Relaxed structures: Ga3Al3PAs5

In Ga3Al3PAs5, one Ga atom in 6 (next to 3 As and 1 P) was replaced by Si, Zn or Hg. All runs used one cell of 24 atoms, in which the atoms and the lattice relaxed.

Ga3Al3PAs5 (Pmm2), relaxed in r2SCAN (our DFT code):
{"group": "Pmm2", "cell": {"a": 3.988, "b": 11.966, "c": 5.628}, "sites": [["Al", "1a", 0, 0, 0.0015], ["Al", "2h", 0.5, 0.1682, 0.5017], ["As", "1c", 0.5, 0, 0.75], ["As", "2g", 0, 0.1692, 0.2498], ["As", "2h", 0.5, 0.3363, 0.7499], ["Ga", "1d", 0.5, 0.5, 0.488], ["Ga", "2g", 0, 0.3395, 0.0034], ["P", "1b", 0, 0.5, 0.2509]]}

Ga3Al3PAs5 (Pmm2), relaxed in HSE06 (VASP):
{"group": "Pmm2", "cell": {"a": 3.987, "b": 11.972, "c": 5.635}, "sites": [["Al", "1a", 0, 0, 0.0021], ["Al", "2h", 0.5, 0.1678, 0.5021], ["As", "1c", 0.5, 0, 0.7507], ["As", "2g", 0, 0.1689, 0.2501], ["As", "2h", 0.5, 0.3361, 0.7493], ["Ga", "1d", 0.5, 0.5, 0.4876], ["Ga", "2g", 0, 0.3392, 0.0033], ["P", "1b", 0, 0.5, 0.25]]}

Si substituting for Ga (next to 3 As and 1 P) in Ga3Al3PAs5 (Pmm2), 1 in 6, relaxed in r2SCAN (our DFT code):
24
Lattice="-4.0532 0.0011 -5.5454 4.0532 0.0011 -5.5454 0 -11.9323 0.0022" pbc="T T T"
As 0 -9.843 -9.701
P 0 -6.041 -9.714
As 0 -2.016 -9.72
As -2.015 -11.921 -6.931
As 2.015 -11.921 -6.931
As -2.044 -7.906 -6.852
As 2.044 -7.906 -6.852
As -2.012 -4.027 -6.944
As 2.012 -4.027 -6.944
Al 0 -11.93 -5.536
Ga 0 -7.88 -5.513
Ga 0 -4.058 -5.532
As 0 -2.019 -4.153
As 0 -9.912 -4.136
P 0 -5.969 -4.135
Ga -2.005 -5.992 -2.861
Ga 2.005 -5.992 -2.861
Al -2.009 -9.898 -2.752
Al 2.009 -9.898 -2.752
Al -2.033 -2.005 -2.781
Al 2.033 -2.005 -2.781
Al 0 -11.914 -0.013
Si 0 -7.87 -0.009
Ga 0 -4.081 -0.02

Si substituting for Ga (next to 3 As and 1 P) in Ga3Al3PAs5 (Pmm2), 1 in 6, relaxed in PBEsol (our DFT code):
24
Lattice="-4.0492 0.0008 -5.5368 4.0492 0.0008 -5.5368 0 -11.9249 0.0017" pbc="T T T"
As 0 -9.83 -9.687
P 0 -6.034 -9.693
As 0 -2.022 -9.712
As -2.011 -11.915 -6.922
As 2.011 -11.915 -6.922
As -2.009 -4.03 -6.933
As 2.009 -4.03 -6.933
As -2.042 -7.895 -6.84
As 2.042 -7.895 -6.84
Ga 0 -7.872 -5.495
Ga 0 -4.06 -5.525
Al 0 -0.001 -5.527
As 0 -9.905 -4.131
P 0 -5.963 -4.127
As 0 -2.025 -4.147
Ga -2.003 -5.988 -2.862
Ga 2.003 -5.988 -2.862
Al -2.032 -2.006 -2.777
Al 2.032 -2.006 -2.777
Al -2.007 -9.89 -2.746
Al 2.007 -9.89 -2.746
Al 0 -11.904 -0.014
Si 0 -7.858 -0.006
Ga 0 -4.086 -0.025

Si substituting for Ga (next to 3 As and 1 P) in Ga3Al3PAs5 (Pmm2), 1 in 6, relaxed in LDA (GPAW):
24
Lattice="-4.0259 0.0014 -5.5073 4.0259 0.0014 -5.5073 0 -11.8662 0.0029" pbc="T T T"
As 0 -2.004 -9.657
As 0 -9.787 -9.632
P 0 -6.006 -9.644
As -2 -11.856 -6.883
As 2 -11.856 -6.883
As -1.997 -4 -6.899
As 1.997 -4 -6.899
As -2.033 -7.865 -6.807
As 2.033 -7.865 -6.807
Ga 0 -7.844 -5.467
Ga 0 -4.027 -5.496
Al 0 -0.001 -5.5
As 0 -9.865 -4.106
P 0 -5.932 -4.107
As 0 -2.005 -4.122
Ga -1.993 -5.958 -2.837
Ga 1.993 -5.958 -2.837
Al -2.02 -1.992 -2.764
Al 2.02 -1.992 -2.764
Al -1.996 -9.846 -2.732
Al 1.996 -9.846 -2.732
Al 0 -11.845 -0.014
Si 0 -7.826 -0.003
Ga 0 -4.056 -0.024

Si substituting for Ga (next to 3 As and 1 P) in Ga3Al3PAs5 (Pmm2), 1 in 6, relaxed in HSE06 (VASP):
24
Lattice="-4.0121 0.0051 -5.5618 4.0121 0.0051 -5.5618 0 -11.9966 0.0109" pbc="T T T"
Si 0 -7.912 -11.091
As 0 -2.016 -9.756
As 0 -9.89 -9.728
P 0 -6.063 -9.75
Al -2 -2.004 -8.347
Al 2 -2.004 -8.347
As -1.994 -4.034 -6.974
As 1.994 -4.034 -6.974
As -1.998 -11.983 -6.946
As 1.998 -11.983 -6.946
As -2.039 -7.95 -6.882
As 2.039 -7.95 -6.882
Al 0 0.001 -5.552
Ga 0 -7.927 -5.505
Ga 0 -4.065 -5.547
As 0 -9.97 -4.153
P 0 -5.994 -4.161
As 0 -2.024 -4.173
Ga -1.984 -6.015 -2.851
Ga 1.984 -6.015 -2.851
Al -1.984 -9.964 -2.746
Al 1.984 -9.964 -2.746
Al 0 -11.978 0.011
Ga 0 -4.09 -0.003

Zn substituting for Ga (next to 3 As and 1 P) in Ga3Al3PAs5 (Pmm2), 1 in 6, relaxed in r2SCAN (our DFT code):
24
Lattice="-3.9782 0.0112 -5.6214 3.9782 0.0112 -5.6214 0 -11.9882 0.0238" pbc="T T T"
Al 0 -11.956 -11.182
Zn 0 -7.89 -11.188
Ga 0 -4.06 -11.187
As 0 -9.924 -9.842
P 0 -5.966 -9.836
As 0 -2.002 -9.832
Al -1.969 -9.948 -8.407
Al 1.969 -9.948 -8.407
Al -1.991 -2.004 -8.402
Al 1.991 -2.004 -8.402
As -1.995 -11.966 -7.001
As 1.995 -11.966 -7.001
As -2.006 -7.938 -7.021
As 2.006 -7.938 -7.021
As -1.995 -4.024 -7.02
As 1.995 -4.024 -7.02
Al 0 -11.969 -5.583
Ga 0 -7.909 -5.625
Ga 0 -4.074 -5.587
As 0 -9.936 -4.203
P 0 -5.994 -4.205
As 0 -2.019 -4.218
Ga -2.008 -6.014 -2.871
Ga 2.008 -6.014 -2.871

Zn substituting for Ga (next to 3 As and 1 P) in Ga3Al3PAs5 (Pmm2), 1 in 6, relaxed in PBEsol (our DFT code):
24
Lattice="-3.9703 0.0134 -5.6123 3.9703 0.0134 -5.6123 0 -11.9668 0.0285" pbc="T T T"
Al 0 -11.93 -11.154
Zn 0 -7.865 -11.168
Ga 0 -4.055 -11.168
As 0 -9.887 -9.829
P 0 -5.958 -9.818
As 0 -2.001 -9.818
Al -1.963 -9.924 -8.388
Al 1.963 -9.924 -8.388
Al -1.988 -2 -8.386
Al 1.988 -2 -8.386
As -1.992 -11.94 -6.985
As 1.992 -11.94 -6.985
As -2.011 -7.916 -7
As 2.011 -7.916 -7
As -1.992 -4.02 -7.006
As 1.992 -4.02 -7.006
Al 0 -11.945 -5.566
Ga 0 -7.888 -5.617
Ga 0 -4.071 -5.577
As 0 -9.907 -4.194
P 0 -5.983 -4.193
As 0 -2.019 -4.214
Ga -2.004 -6.005 -2.869
Ga 2.004 -6.005 -2.869

Zn substituting for Ga (next to 3 As and 1 P) in Ga3Al3PAs5 (Pmm2), 1 in 6, relaxed in LDA (GPAW):
24
Lattice="-3.9483 0.0098 -5.584 3.9483 0.0098 -5.584 0 -11.8881 0.0209" pbc="T T T"
Al 0 -11.85 -11.11
Zn 0 -7.823 -11.118
Ga 0 -4.029 -11.116
As 0 -9.823 -9.787
P 0 -5.943 -9.78
As 0 -1.985 -9.768
Al -1.952 -9.862 -8.354
Al 1.952 -9.862 -8.354
Al -1.976 -1.987 -8.347
Al 1.976 -1.987 -8.347
As -1.98 -11.865 -6.957
As 1.98 -11.865 -6.957
As -2.011 -7.879 -6.96
As 2.011 -7.879 -6.96
As -1.98 -3.994 -6.977
As 1.98 -3.994 -6.977
Ga 0 -7.85 -5.597
Ga 0 -4.038 -5.553
Al 0 -11.868 -5.548
As 0 -9.854 -4.174
P 0 -5.949 -4.176
As 0 -2.001 -4.19
Ga -1.994 -5.971 -2.851
Ga 1.994 -5.971 -2.851

Zn substituting for Ga (next to 3 As and 1 P) in Ga3Al3PAs5 (Pmm2), 1 in 6, relaxed in HSE06 (our DFT code):
24
Lattice="-3.9675 -0.0005 -5.6594 3.9675 -0.0005 -5.6594 0 -12.0168 -0.0012" pbc="T T T"
Al 0 -12.015 -11.287
Zn 0 -7.926 -11.259
Ga 0 -4.077 -11.273
As 0 -9.992 -9.934
P 0 -5.991 -9.912
As 0 -2.03 -9.902
Al -1.959 -10.002 -8.482
Al 1.959 -10.002 -8.482
Al -1.985 -2.021 -8.465
Al 1.985 -2.021 -8.465
As -1.994 -7.98 -7.107
As 1.994 -7.98 -7.107
As -1.992 -4.043 -7.075
As 1.992 -4.043 -7.075
As -1.99 -0.003 -7.071
As 1.99 -0.003 -7.071
Al 0 -12.015 -5.647
Ga 0 -7.939 -5.65
Ga 0 -4.083 -5.638
As 0 -9.983 -4.252
P 0 -6.011 -4.247
As 0 -2.033 -4.249
Ga -2.005 -6.013 -2.903
Ga 2.005 -6.013 -2.903

Hg substituting for Ga (next to 3 As and 1 P) in Ga3Al3PAs5 (Pmm2), 1 in 6, relaxed in r2SCAN (our DFT code):
24
Lattice="-3.9638 -0.0045 -5.7105 3.9638 -0.0045 -5.7105 0 -12.0673 -0.0097" pbc="T T T"
Hg 0 -7.964 -11.369
Ga 0 -4.054 -11.381
Al 0 -0.061 -11.404
As 0 -10.179 -9.99
P 0 -5.9 -9.96
As 0 -2.046 -9.977
Al -1.958 -10.097 -8.577
Al 1.958 -10.097 -8.577
Al -1.982 -2.037 -8.541
Al 1.982 -2.037 -8.541
As -1.875 -8.019 -7.27
As 1.875 -8.019 -7.27
As -1.994 -4.05 -7.124
As 1.994 -4.05 -7.124
As -1.99 -0.025 -7.127
As 1.99 -0.025 -7.127
Ga 0 -7.971 -5.66
Ga 0 -4.092 -5.686
Al 0 -0.01 -5.697
As 0 -10.039 -4.295
P 0 -6.022 -4.28
As 0 -2.044 -4.282
Ga -2.003 -5.987 -2.932
Ga 2.003 -5.987 -2.932

Hg substituting for Ga (next to 3 As and 1 P) in Ga3Al3PAs5 (Pmm2), 1 in 6, relaxed in PBEsol (our DFT code):
24
Lattice="-3.9512 -0.0047 -5.7049 3.9512 -0.0047 -5.7049 0 -12.0519 -0.0101" pbc="T T T"
Hg 0 -7.95 -11.362
Ga 0 -4.056 -11.368
Al 0 -0.062 -11.388
As 0 -10.151 -9.992
P 0 -5.904 -9.955
As 0 -2.051 -9.97
Al -1.949 -10.08 -8.566
Al 1.949 -10.08 -8.566
Al -1.976 -2.038 -8.53
Al 1.976 -2.038 -8.53
As -1.877 -8.004 -7.257
As 1.877 -8.004 -7.257
As -1.988 -4.051 -7.118
As 1.988 -4.051 -7.118
As -1.983 -0.025 -7.122
As 1.983 -0.025 -7.122
Ga 0 -7.955 -5.653
Ga 0 -4.093 -5.68
Al 0 -0.009 -5.686
As 0 -10.019 -4.293
P 0 -6.013 -4.273
As 0 -2.048 -4.282
Ga -1.998 -5.98 -2.932
Ga 1.998 -5.98 -2.932

Hg substituting for Ga (next to 3 As and 1 P) in Ga3Al3PAs5 (Pmm2), 1 in 6, relaxed in LDA (GPAW):
24
Lattice="-3.9306 -0.005 -5.6721 3.9306 -0.005 -5.6721 0 -11.9854 -0.0108" pbc="T T T"
Hg 0 -7.915 -11.299
Ga 0 -4.024 -11.306
Al 0 -0.059 -11.326
As 0 -10.098 -9.935
P 0 -5.882 -9.906
As 0 -2.031 -9.911
Al -1.939 -10.026 -8.518
Al 1.939 -10.026 -8.518
Al -1.965 -2.022 -8.482
Al 1.965 -2.022 -8.482
As -1.872 -7.969 -7.214
As 1.872 -7.969 -7.214
As -1.976 -4.021 -7.081
As 1.976 -4.021 -7.081
As -1.972 -0.024 -7.081
As 1.972 -0.024 -7.081
Al 0 -0.009 -5.655
Ga 0 -7.922 -5.622
Ga 0 -4.061 -5.648
As 0 -9.973 -4.264
As 0 -2.029 -4.254
P 0 -5.982 -4.25
Ga -1.987 -5.95 -2.908
Ga 1.987 -5.95 -2.908
